Crystal record: Re6IrPd (P-6m2)

This crystal was built from Mn6IrPt (P-6m2; itself made from Mn3Pt by substitution) by replacing Pt by Pd, then replacing Mn by Re.

How was it computed?
The geometry is from PBE (Quantum ESPRESSO, 45 Ry cutoff) under symmetry constraints. Values from the machine-learned potential SevenNet-l3i5 and PBEsol (VASP) follow a separate relaxation.

Computing times, on virtual CPUs of a shared server
Method | k-points | One run
PBE (Quantum ESPRESSO) | 8×8×9 | 1.7 min on 8 CPUs
PBEsol (VASP) | 8×8×9 | not given
r2SCAN (VASP) | 8×8×9 | not given
SevenNet-l3i5 | n/a | under 1 s on 1 CPU
One run is the wall time to compute the 8-atom cell from scratch, at fixed geometry with those k-points, plus any analysis of its bands, orbitals and charges, which differs between methods.

The density of states is a broadened average over interpolated bands, and can be 20% or more from the value at the Fermi level itself.

What does the calculation predict?
Method | Formation energy (eV/atom) | Volume per atom (Å³) | Bulk modulus (GPa) | Density of states at E_F (states/eV per atom)
PBE | −0.142 | 14.80 | n/a | 0.50
SevenNet-l3i5 | −0.146 | 14.94 | 348 | n/a
PBEsol | −0.161 | 14.38 | n/a | 0.48

It has no band gap in PBE, and the states at the Fermi level are mainly Re d.

What is known of its stability?
At 0 K, SevenNet-l3i5 finds no imaginary vibration in a supercell of 64 atoms.

Where are the atoms?
Hexagonal, P-6m2 (No. 187), with a = 5.567 Å, c = 4.412 Å
Re 3j (0.0138, 0.5069, 0), 3k (0.1728, 0.3455, 1/2)
Ir 1f (2/3, 1/3, 1/2)
Pd 1a (0, 0, 0)